Monoclinic Cr3AgO6 from first principles

The starting structure is that of NaCo3O6 (C2/m), with Co replaced by Cr, and Na replaced by Ag.

VASP relaxed the atoms and the lattice in PBE+U, with PBE PAW potentials (O, Cr_pv, Ag), a 520 eV cutoff, Gaussian smearing of 0.05 eV, U = 3.7 eV on Cr d and 5×5×4 k-points along the computed cell's own vectors. r2SCAN was run once at that geometry, with no U, from the same starting spins. Its potential for Cr has the 3p shell in the core. The spins are collinear and spin–orbit coupling is left out, so no moment has an orbital part. An atom's moment is the part within a sphere round it, so the atoms' moments needn't add up to the cell's. In a test, such moments on V to Ni lay typically 0.2 to 0.4 μB from measured ordered moments. In a test, a search of spin orders like the one below ended with antiparallel spins for three in four known antiferromagnets, and with parallel ones for seven in eight ferromagnets.

Computing times, on virtual CPUs of a shared server
Method | k-points | Work | Runs | Total CPU time
PBE+U (VASP) | 5×5×4 | 1 cell of 10 atoms, relaxed | 9 | 3.5 h
r2SCAN (VASP) | 5×5×4 | 1 cell of 10 atoms, fixed geometry | 1 | 16 min
A total includes any relaxation, mostly from another method's geometry, and further runs for band edges, spin states, other properties or references, whose cells and meshes can differ.

The atoms moved far, or the cell changed much in shape, as it relaxed. So its bonds may not be those of the starting structure. The PBE+U formation energy is against the pure elements, each relaxed by the same method but with no U on Cr. It includes the fitted corrections of Wang et al. (2021) that the Materials Project uses: −0.687 eV for each O and −1.999 eV for each Cr. In a test on known compounds, such values lay typically 0.05 eV per atom from measured enthalpies, and over 0.18 in one case of ten. It doesn't show whether the crystal is stable against other compounds.

The crystal is monoclinic (C2/m). Its 10-atom cell in POSCAR format:
Cr3AgO6
1.0
2.452 -4.5179 0.669
2.452 4.5179 0.669
-0.1148 0 6.4508
O Cr Ag
6 3 1
Direct
0.1055 0.1055 0.6633
0.8945 0.8945 0.3367
0.797 0.459 0.6514
0.459 0.797 0.6514
0.203 0.541 0.3486
0.541 0.203 0.3486
0.5 0.5 0.5
0.8307 0.1693 0.5
0.1693 0.8307 0.5
0 0 0

Spin moments in μB, in the same order of atoms:
PBE+U: −0.05 −0.05 −0.10 −0.10 −0.10 −0.10 2.93 2.24 2.24 0.00
r2SCAN: −0.04 −0.04 −0.11 −0.11 −0.11 −0.11 2.70 2.37 2.37 −0.03

Property | Method and value
Net spin moment of the 10-atom cell | PBE+U gives 7.00 μB, r2SCAN gives 7.00 μB
Formation energy | PBE+U gives −1.798 eV/atom
Volume | PBE+U gives 14.36 Å³ per atom

In PBE+U the state given has parallel spins, and a gap at the computed k-points. Its spins started with sizes of 4 μB on Cr. The crystal was first relaxed from a start with parallel spins, and two other patterns of signs were then tried at that geometry. The first state is the one given. The nearest other had antiparallel spins that cancel, and lay 38 meV per atom of Cr above it. An order that wasn't tried may lie lower. The relaxation kept the symmetry of the atoms and their starting spins. Any distortions of under 0.02 Å were then averaged out.